Computed properties of Na2YLaO4 (P2/m)

This crystal was built from Na2YBiO4 (P2/m) by replacing Bi by La.

The geometry is from PBEsol (VASP, 520 eV cutoff) under symmetry constraints. Single-point runs followed with the hybrid HSE06 (VASP). Values from the machine-learned potential MACE-MPA-0 and OFR2 (VASP) follow a separate relaxation.

Computing times, on virtual CPUs of a shared AMD EPYC server
Method | k-points | One run
PBEsol (VASP) | 5×8×5 | 3.2 min on 1 CPU
OFR2 (VASP) | 5×8×5 | 2.8 min on 2 CPUs
DD-PBE0 (VASP) | 3×4×3 | 6.3 min on 16 CPUs
HSE06 (VASP) | 3×5×3 | 6.8 min on 16 CPUs
MACE-MPA-0 | n/a | under 1 s on 1 CPU
One run is the wall time to compute the 8-atom cell from scratch, at fixed geometry with those k-points, plus any analysis of its bands, orbitals and charges, which differs between methods. One run of DD-PBE0 (VASP) leaves out the run for its permittivity. Semilocal runs correct the energies, forces and stresses of HSE06 (VASP) for a coarse k-mesh, and a single run's time leaves them out.

OFR2 is an orbital-free form of r2SCAN, made for metals, which takes the density's Laplacian in place of the kinetic energy density. OFR2 typically makes a semiconductor's gap 1.0 eV too narrow. The HSE06 k-mesh is coarse, which can put its gap about 0.05 eV off.

data_Na2YLaO4
_symmetry_space_group_name_H-M 'P2/m'
_symmetry_Int_Tables_number 10
_cell_length_a 5.89
_cell_length_b 3.507
_cell_length_c 6.106
_cell_angle_alpha 90
_cell_angle_beta 110.4
_cell_angle_gamma 90
loop_
_atom_site_label
_atom_site_fract_x
_atom_site_fract_y
_atom_site_fract_z
O1 0.7129 0 0.2267
O2 0.285 0.5 0.2461
Na1 0 0 0
Na2 0 0.5 0.5
Y1 0.5 0.5 0
La1 0.5 0 0.5

Na has 6 O at 2.53 to 2.65 Å; La has 6 O at 2.39 to 2.41 Å; Y has 6 O at 2.28 to 2.31 Å.

Property | Method and value
Band gap (eV) | PBEsol gives 3.75, HSE06 gives 5.38, OFR2 gives 4.02
Formation energy (eV/atom) | PBEsol gives −2.780, MACE-MPA-0 gives −2.835, OFR2 gives −2.797
Volume per atom (Å³) | PBEsol gives 14.78, MACE-MPA-0 gives 15.42, OFR2 gives 14.64
Mean static permittivity | PBEsol gives 18.3
Bulk modulus (GPa) | PBEsol gives 78, MACE-MPA-0 gives 69
Harmonic-mean electron mass (m_e) | PBEsol gives 0.451, HSE06 gives 0.462, OFR2 gives 0.508
Harmonic-mean hole mass (m_e) | PBEsol gives 1.31, HSE06 gives 1.28, OFR2 gives 1.35
Long-wavelength refractive index | PBEsol gives 1.94

In PBEsol the gap is indirect; the valence edge is mainly O p.

At 0 K, PBEsol finds no imaginary vibration at the zone centre.